Magnetic moments of Gd10NiSb5 (I422)

The starting structure is that of Zr10NiSnSb4 (I422), with Zr replaced by Gd, and Sn replaced by Sb.

VASP relaxed the atoms and the lattice in PBE+U, with PBE PAW potentials (Ni_pv, Sb, Gd), a 520 eV cutoff, Gaussian smearing of 0.1 eV, U = 6 eV on Gd f and 5×5×5 k-points along the computed cell's own vectors. The spins are collinear and spin–orbit coupling is left out, so no moment has an orbital part. An atom's moment is the part within a sphere round it, so the atoms' moments needn't add up to the cell's. In a test, a search of spin orders like the one below ended with antiparallel spins for three in four known antiferromagnets, and with parallel ones for seven in eight ferromagnets.

Computing times, on virtual CPUs of a shared Intel Xeon server
Method | k-points | Work | Runs | Total CPU time
PBE+U (VASP) | 5×5×5 | 1 cell of 16 atoms, relaxed | 4 | 51 h
A total includes any relaxation, mostly from another method's geometry, and further runs for band edges, spin states, other properties or references, whose cells and meshes can differ.

The PBE+U formation energy is against the pure elements, each relaxed by the same method, and has no fitted corrections. In a test on known compounds, such values lay typically 0.05 eV per atom from measured enthalpies, and over 0.18 in one case of ten. It doesn't show whether the crystal is stable against other compounds.

The crystal is tetragonal (I422). Its 16-atom cell in extended XYZ format, in Å:
16
Lattice="-6.028 6.028 3.0686 6.028 -6.028 3.0686 6.028 6.028 -3.0686" pbc="T T T"
Ni 0 0 3.069
Sb 0 0 0
Sb 7.976 1.947 1.534
Sb 4.081 -1.947 1.534
Sb -1.947 7.976 1.534
Sb 1.947 4.081 1.534
Gd 2.552 0.946 1.594
Gd 3.476 5.082 -1.475
Gd 3.476 6.974 1.475
Gd 2.552 -0.946 4.543
Gd 6.974 3.476 -1.475
Gd -0.946 2.552 1.594
Gd 0.946 2.552 4.543
Gd 5.082 3.476 1.475
Gd 6.028 0 0
Gd 0 6.028 0

Spin moments in μB, in the same order of atoms:
PBE+U: 0.16 −0.04 −0.08 −0.08 −0.08 −0.08 7.16 7.16 7.16 7.16 7.16 7.16 7.16 7.16 7.23 7.23

Property | Method and value
Net spin moment of the 16-atom cell | PBE+U gives 79.93 μB
Formation energy | PBE+U gives −0.779 eV/atom
Volume | PBE+U gives 27.88 Å³ per atom

In PBE+U the state given has parallel spins, and no gap or one of under 0.1 eV. Its spins started with sizes of 1.5 μB on Ni and 7 μB on Gd. The crystal was first relaxed from a start with the spin of Gd opposed to those of the 3d metals, and two other patterns of signs were then tried at that geometry. The first state is the one given. The nearest other had antiparallel spins that cancel, and lay 126 meV per atom of Gd above it. An order that wasn't tried may lie lower. The relaxation kept the symmetry of the atoms and their starting spins. Any distortions of under 0.02 Å were then averaged out.